Crystal record: Fe3IrNi2B6 (Amm2)

Fe3IrNi2B6 was modelled from Fe3CoNi2B6 (Amm2; itself made from NiB by substitution) by replacing Co by Ir.

Structure relaxed by PBE in the program VASP. Relaxed separately: the machine-learned potential MACE-MPA-0.

Computing times, on virtual CPUs of a shared server
Method | k-points | One run
PBE (VASP) | 4×12×12 | 4.1 min on 16 CPUs
MACE-MPA-0 | n/a | under 1 s on 1 CPU
One run is the wall time to compute the 12-atom cell from scratch, at fixed geometry with those k-points, plus any analysis of its bands, orbitals and charges, which differs between methods.

The density of states is a broadened average over interpolated bands, and can be 20% or more from the value at the Fermi level itself. The spins were started parallel, and another order may lie lower.

Formation energy (eV/atom): PBE gives −0.282, MACE-MPA-0 gives −0.224
Spin moment per atom (μB): PBE gives 0.22
Volume per atom (Å³): PBE gives 8.43, MACE-MPA-0 gives 8.32
Bulk modulus (GPa): MACE-MPA-0 gives 257
Density of states within 0.4 eV of E_F (states/eV per atom): PBE gives 0.48

It has no band gap in PBE, and the states at the Fermi level are mainly Fe d.

At 0 K, MACE-MPA-0 finds no imaginary vibration in a supercell of 48 atoms.

Orthorhombic, Amm2 (No. 38), with a = 9.235 Å, b = 2.974 Å, c = 7.366 Å
B 2b (1/2, 0, 0.575), 4c (0.324, 0, 0.430), 4c (0.162, 0, 0.571), 2a (0, 0, 0.429)
Fe 4c (0.316, 0, 0.140), 2a (0, 0, 0.141)
Ir 2b (1/2, 0, 0.861)
Ni 4c (0.158, 0, 0.856)